Crystal record: Er4EuRh6Sn18 (F-43m)

The starting structure is that of Er5Rh6Sn18 (F-43m), with the Er on one of its sites replaced by Eu.

Method
VASP relaxed the atoms and the lattice in PBE+U, with PBE PAW potentials (Rh_pv, Sn_d, Eu, Er_3), a 520 eV cutoff, Gaussian smearing of 0.1 eV, U = 6 eV on Eu f and 3×3×3 k-points along the computed cell's own vectors. The spins are collinear and spin–orbit coupling is left out, so no moment has an orbital part. An atom's moment is the part within a sphere round it, so the atoms' moments needn't add up to the cell's.

Computing times, on virtual CPUs of a shared server
Method | k-points | Work | Runs | Total CPU time
PBE+U (VASP) | 3×3×3 | 1 cell of 29 atoms, relaxed | 3 | 3.9 h
A total includes any relaxation, mostly from another method's geometry, and further runs for band edges, spin states, other properties or references, whose cells and meshes can differ.

The 4f electrons of Er are frozen in the core, as in Er³⁺, so no computed moment includes theirs. By Hund's rules the free ion has 9 μB, from spin and orbit together, and a crystal's field can lower that. The PBE+U formation energy is against the pure elements, each relaxed by the same method, and has no fitted corrections. In a test on known compounds, such values lay typically 0.05 eV per atom from measured enthalpies, and over 0.18 in one case of ten. It doesn't show whether the crystal is stable against other compounds.

Results
Net spin moment of the 29-atom cell, without the 4f electrons of Er: PBE+U gives 7.07 μB
Formation energy: PBE+U gives −0.546 eV/atom
Volume: PBE+U gives 23.70 Å³ per atom

In PBE+U the state given has parallel spins, and no gap or one of under 0.1 eV. Its spins started with sizes of 7 μB on Eu. The crystal was relaxed from a start with parallel spins. No other order was tried, so the true one is left open. The relaxation kept the symmetry of the atoms and their starting spins. Any distortions of under 0.02 Å were then averaged out.

Structure
The crystal is cubic, F-43m (No. 216), with a = 14.009 Å. These and the sites are of the conventional cell, and the computed one has 29 atoms.

Element | Site | Position | Spin moment in PBE+U, without the 4f electrons of Er (μB)
Rh | 24f | 0, 0, 0.2575 | 0.00
Sn | 16e | 0.0860, 0.0860, 0.5860 | 0.00
Sn | 4d | 1/4, 1/4, 3/4 | 0.00
Sn | 48h | 0.0103, 0.1757, 0.8243 | 0.00
Sn | 4c | 1/4, 1/4, 1/4 | 0.00
Eu | 4a | 0, 0, 0 | 6.73
Er | 16e | 0.1298, 0.1298, 0.3702 | 0.00